Relaxed structures: Hg3ZnTe4

In Hg3ZnTe4 at 2 GPa, every Te atom was replaced by S or Se. Each began in the structure of Hg3ZnTe4, and the atoms and the lattice relaxed at 2 GPa within its symmetry.

Hg3ZnTe4 (Amm2), at 2 GPa, relaxed in LDA+U (VASP):
{"group": "Amm2", "cell": {"a": 4.421, "b": 8.871, "c": 12.504}, "sites": [["Hg", "2a", 0, 0, 0.5027], ["Hg", "4e", 0.5, 0.2449, 0.7503], ["Te", "2b", 0.5, 0, 0.3739], ["Te", "2b", 0.5, 0, 0.8868], ["Te", "4d", 0, 0.2375, 0.1186], ["Zn", "2a", 0, 0, 0.9988]]}

Hg3ZnTe4 (Amm2), at 2 GPa, relaxed in vdW-DF3-opt2 (Quantum ESPRESSO):
{"group": "Amm2", "cell": {"a": 4.501, "b": 9.05, "c": 12.773}, "sites": [["Hg", "2a", 0, 0, 0.5027], ["Hg", "4e", 0.5, 0.2446, 0.7504], ["Te", "2b", 0.5, 0, 0.3735], ["Te", "2b", 0.5, 0, 0.8865], ["Te", "4d", 0, 0.238, 0.1187], ["Zn", "2a", 0, 0, 0.9991]]}

Hg3ZnTe4 (Amm2), at 2 GPa, relaxed in MS2 (GPAW):
{"group": "Amm2", "cell": {"a": 4.451, "b": 8.929, "c": 12.597}, "sites": [["Hg", "2a", 0, 0, 0.5023], ["Hg", "4e", 0.5, 0.2454, 0.7502], ["Te", "2b", 0.5, 0, 0.374], ["Te", "2b", 0.5, 0, 0.8856], ["Te", "4d", 0, 0.2389, 0.1193], ["Zn", "2a", 0, 0, 0.9992]]}

Hg3ZnTe4 (Amm2), at 2 GPa, relaxed in HISS (our DFT code):
{"group": "Amm2", "cell": {"a": 4.475, "b": 8.954, "c": 12.676}, "sites": [["Hg", "2a", 0, 0, 0.5019], ["Hg", "4e", 0.5, 0.2467, 0.7499], ["Te", "2b", 0.5, 0, 0.3749], ["Te", "2b", 0.5, 0, 0.8843], ["Te", "4d", 0, 0.2399, 0.12], ["Zn", "2a", 0, 0, 0.9989]]}

Hg3ZnTe4 (Amm2), at 2 GPa, relaxed in LDA (CP2K):
{"group": "Amm2", "cell": {"a": 4.435, "b": 8.907, "c": 12.571}, "sites": [["Hg", "2a", 0, 0, 0.5027], ["Hg", "4e", 0.5, 0.2453, 0.7503], ["Te", "2b", 0.5, 0, 0.374], ["Te", "2b", 0.5, 0, 0.886], ["Te", "4d", 0, 0.2382, 0.119], ["Zn", "2a", 0, 0, 0.9988]]}

Hg3ZnS4 (Amm2), at 2 GPa, relaxed in r2SCAN (our DFT code):
{"group": "Amm2", "cell": {"a": 4.028, "b": 8.126, "c": 11.512}, "sites": [["Hg", "2a", 0, 0, 0.5045], ["Hg", "4e", 0.5, 0.2445, 0.7507], ["S", "2b", 0.5, 0, 0.374], ["S", "2b", 0.5, 0, 0.8887], ["S", "4d", 0, 0.2338, 0.1163], ["Zn", "2a", 0, 0, 0.9988]]}

Hg3ZnS4 (Amm2), at 2 GPa, relaxed in PBEsol (our DFT code):
{"group": "Amm2", "cell": {"a": 3.998, "b": 8.059, "c": 11.432}, "sites": [["Hg", "2a", 0, 0, 0.5037], ["Hg", "4e", 0.5, 0.2442, 0.7506], ["S", "2b", 0.5, 0, 0.3738], ["S", "2b", 0.5, 0, 0.8888], ["S", "4d", 0, 0.2348, 0.1168], ["Zn", "2a", 0, 0, 0.999]]}

Hg3ZnS4 (Amm2), at 2 GPa, relaxed in vdW-DF3-opt2 (Quantum ESPRESSO):
{"group": "Amm2", "cell": {"a": 4.025, "b": 8.145, "c": 11.566}, "sites": [["Hg", "2a", 0, 0, 0.5048], ["Hg", "4e", 0.5, 0.2439, 0.7509], ["S", "2b", 0.5, 0, 0.3736], ["S", "2b", 0.5, 0, 0.8892], ["S", "4d", 0, 0.2334, 0.116], ["Zn", "2a", 0, 0, 0.9987]]}

Hg3ZnS4 (Amm2), at 2 GPa, relaxed in HSE06 (our DFT code):
{"group": "Amm2", "cell": {"a": 4.045, "b": 8.121, "c": 11.515}, "sites": [["Hg", "2a", 0, 0, 0.5028], ["Hg", "4e", 0.5, 0.2454, 0.7502], ["S", "2b", 0.5, 0, 0.3744], ["S", "2b", 0.5, 0, 0.8876], ["S", "4d", 0, 0.2361, 0.1177], ["Zn", "2a", 0, 0, 0.9992]]}

Hg3ZnS4 (Amm2), at 2 GPa, relaxed in HISS (our DFT code):
{"group": "Amm2", "cell": {"a": 4.02, "b": 8.072, "c": 11.446}, "sites": [["Hg", "2a", 0, 0, 0.5029], ["Hg", "4e", 0.5, 0.2454, 0.7502], ["S", "2b", 0.5, 0, 0.3744], ["S", "2b", 0.5, 0, 0.8874], ["S", "4d", 0, 0.2361, 0.1178], ["Zn", "2a", 0, 0, 0.9992]]}

Hg3ZnSe4 (Amm2), at 2 GPa, relaxed in r2SCAN (our DFT code):
{"group": "Amm2", "cell": {"a": 4.205, "b": 8.478, "c": 12.017}, "sites": [["Hg", "2a", 0, 0, 0.5035], ["Hg", "4e", 0.5, 0.2442, 0.7506], ["Se", "2b", 0.5, 0, 0.3736], ["Se", "2b", 0.5, 0, 0.8882], ["Se", "4d", 0, 0.2356, 0.1173], ["Zn", "2a", 0, 0, 0.9991]]}

Hg3ZnSe4 (Amm2), at 2 GPa, relaxed in PBEsol (our DFT code):
{"group": "Amm2", "cell": {"a": 4.183, "b": 8.415, "c": 11.91}, "sites": [["Hg", "2a", 0, 0, 0.5032], ["Hg", "4e", 0.5, 0.2444, 0.7504], ["Se", "2b", 0.5, 0, 0.3738], ["Se", "2b", 0.5, 0, 0.8879], ["Se", "4d", 0, 0.2361, 0.1177], ["Zn", "2a", 0, 0, 0.9989]]}

Hg3ZnSe4 (Amm2), at 2 GPa, relaxed in LDA+U (VASP):
{"group": "Amm2", "cell": {"a": 4.145, "b": 8.342, "c": 11.798}, "sites": [["Hg", "2a", 0, 0, 0.5038], ["Hg", "4e", 0.5, 0.2435, 0.7504], ["Se", "2b", 0.5, 0, 0.3736], ["Se", "2b", 0.5, 0, 0.8896], ["Se", "4d", 0, 0.2341, 0.1169], ["Zn", "2a", 0, 0, 0.9985]]}

Hg3ZnSe4 (Amm2), at 2 GPa, relaxed in vdW-DF3-opt2 (Quantum ESPRESSO):
{"group": "Amm2", "cell": {"a": 4.216, "b": 8.502, "c": 12.046}, "sites": [["Hg", "2a", 0, 0, 0.5037], ["Hg", "4e", 0.5, 0.2438, 0.7506], ["Se", "2b", 0.5, 0, 0.3734], ["Se", "2b", 0.5, 0, 0.8885], ["Se", "4d", 0, 0.2352, 0.1171], ["Zn", "2a", 0, 0, 0.9989]]}

Hg3ZnSe4 (Amm2), at 2 GPa, relaxed in MS2 (GPAW):
{"group": "Amm2", "cell": {"a": 4.193, "b": 8.452, "c": 11.973}, "sites": [["Hg", "2a", 0, 0, 0.5032], ["Hg", "4e", 0.5, 0.2438, 0.7506], ["Se", "2b", 0.5, 0, 0.3733], ["Se", "2b", 0.5, 0, 0.8883], ["Se", "4d", 0, 0.236, 0.1174], ["Zn", "2a", 0, 0, 0.9993]]}

Hg3ZnSe4 (Amm2), at 2 GPa, relaxed in HSE06 (our DFT code):
{"group": "Amm2", "cell": {"a": 4.242, "b": 8.457, "c": 11.944}, "sites": [["Hg", "2a", 0, 0, 0.5023], ["Hg", "4e", 0.5, 0.2459, 0.7498], ["Se", "2b", 0.5, 0, 0.3752], ["Se", "2b", 0.5, 0, 0.8868], ["Se", "4d", 0, 0.2368, 0.1188], ["Zn", "2a", 0, 0, 0.9986]]}

Hg3ZnSe4 (Amm2), at 2 GPa, relaxed in HISS (our DFT code):
{"group": "Amm2", "cell": {"a": 4.216, "b": 8.407, "c": 11.873}, "sites": [["Hg", "2a", 0, 0, 0.5022], ["Hg", "4e", 0.5, 0.2458, 0.7498], ["Se", "2b", 0.5, 0, 0.3751], ["Se", "2b", 0.5, 0, 0.8867], ["Se", "4d", 0, 0.237, 0.1189], ["Zn", "2a", 0, 0, 0.9987]]}

Hg3ZnSe4 (Amm2), at 2 GPa, relaxed in LDA (CP2K):
{"group": "Amm2", "cell": {"a": 4.153, "b": 8.356, "c": 11.826}, "sites": [["Hg", "2a", 0, 0, 0.5034], ["Hg", "4e", 0.5, 0.2443, 0.7504], ["Se", "2b", 0.5, 0, 0.3738], ["Se", "2b", 0.5, 0, 0.8881], ["Se", "4d", 0, 0.2357, 0.1176], ["Zn", "2a", 0, 0, 0.9986]]}
